Relaxed structures: GeSi5N8

One point defect at a time was put into GeSi5N8: N vacancy (site 2 of 8); N vacancy (site 8 of 8); Si vacancy (site 2 of 5). The perfect cell has 28 atoms. Its lattice was held, and the atoms relaxed.

GeSi5N8 (Pm), relaxed in r2SCAN (VASP):
{"group": "Pm", "cell": {"a": 7.659, "b": 2.934, "c": 7.684, "beta": 119.81}, "sites": [["Ge", "1a", 0.2301, 0, 0.8259], ["N", "1a", 0.3345, 0, 0.3037], ["N", "1a", 0.3373, 0, 0.6605], ["N", "1a", 0.7004, 0, 0.0307], ["N", "1a", 0.9571, 0, 0.6592], ["N", "1b", 0.0313, 0.5, 0.3281], ["N", "1b", 0.3013, 0.5, 0.9815], ["N", "1b", 0.6663, 0.5, 0.332], ["N", "1b", 0.6716, 0.5, 0.7028], ["Si", "1a", 0.1754, 0, 0.4039], ["Si", "1a", 0.5968, 0, 0.7699], ["Si", "1b", 0.4094, 0.5, 0.2373], ["Si", "1b", 0.7692, 0.5, 0.1748], ["Si", "1b", 0.8194, 0.5, 0.5897]]}

A neutral N vacancy (site 2 of 8) in GeSi5N8 (Pm), 28-atom cell, spin-polarized, relaxed in r2SCAN (VASP):
27
Lattice="0 -5.867 0 7.6594 0 0.0057 -3.8247 2.9335 6.665" pbc="T T T"
N 5.29 -2.928 0.214
N 5.29 -0.005 0.214
Si 5.333 -4.4 1.163
Si 5.267 -1.467 1.166
Si 2.221 -1.467 1.565
Si 2.31 -4.4 1.74
N 1.439 -2.916 2.079
N 1.439 -0.017 2.079
N -0.903 -4.4 2.16
N -0.984 -1.467 2.191
N 3.837 -1.467 2.167
Si -0.17 -2.927 2.718
Si -0.17 -0.007 2.718
Si 3.897 1.467 3.778
Si 3.985 -1.467 3.895
N 4.775 -2.951 4.297
N 4.775 0.017 4.297
N 0.026 -2.926 4.435
N 0.026 -0.008 4.435
N 2.441 -1.467 4.686
N 2.425 1.467 4.736
Si 1.607 -2.933 5.145
Si 1.607 -0.001 5.145
Ge -1.462 -2.925 5.503
Ge -1.462 -0.008 5.503
N -1.537 1.467 6.526
N -1.448 -1.467 6.621

A neutral N vacancy (site 2 of 8) in GeSi5N8 (Pm), 28-atom cell, spin-polarized, relaxed in PBEsol (GPAW):
27
Lattice="0 -5.8962 0 7.6997 0 0.0071 -3.8437 2.9481 6.7053" pbc="T T T"
N 5.299 -2.943 0.203
N 5.299 -0.005 0.203
Si 5.305 -4.422 1.162
Si 5.293 -1.474 1.159
Si 2.232 -1.474 1.589
Si 2.376 -4.422 1.769
N 1.462 -2.943 2.109
N 1.462 -0.005 2.109
N -0.943 -4.422 2.161
N -0.981 -1.474 2.181
N 3.865 -1.474 2.182
Si -0.178 -2.948 2.724
Si -0.178 0 2.724
Si 3.921 1.474 3.832
Si 4.015 -1.474 3.919
N 4.812 -2.967 4.325
N 4.812 0.019 4.325
N 0.024 -2.942 4.451
N 0.024 -0.006 4.451
N 2.459 -1.474 4.711
N 2.444 1.474 4.783
Si 1.611 -2.944 5.165
Si 1.611 -0.004 5.165
Ge -1.461 -2.938 5.544
Ge -1.461 -0.01 5.544
N -1.553 1.474 6.578
N -1.443 -1.474 6.673

A neutral N vacancy (site 8 of 8) in GeSi5N8 (Pm), 28-atom cell, spin-polarized, relaxed in r2SCAN (VASP):
27
Lattice="0 -5.867 0 7.6594 0 0.0057 -3.8247 2.9335 6.665" pbc="T T T"
N 5.24 -2.934 0.216
Si 5.218 -4.44 1.159
Si 5.218 -1.427 1.159
Si 2.224 -4.401 1.584
Si 2.224 -1.466 1.584
N 1.396 -2.934 2.015
N 1.398 0 2.022
N -1.011 -4.408 2.183
N 3.824 -4.396 2.22
N -1.011 -1.459 2.183
N 3.824 -1.471 2.22
Si -0.204 -2.934 2.677
Si -0.199 0 2.698
Si 4.024 -1.464 3.936
Si 4.024 1.464 3.936
N 0.045 -2.934 4.399
N 4.809 -2.934 4.396
N 0.066 0 4.405
N 4.819 0 4.403
N 2.461 -1.469 4.697
N 2.461 1.469 4.697
Si 1.608 -2.934 5.146
Si 1.626 0 5.159
Ge -1.406 -2.934 5.5
Ge -1.381 0 5.508
N -1.428 -1.472 6.545
N -1.428 1.472 6.545
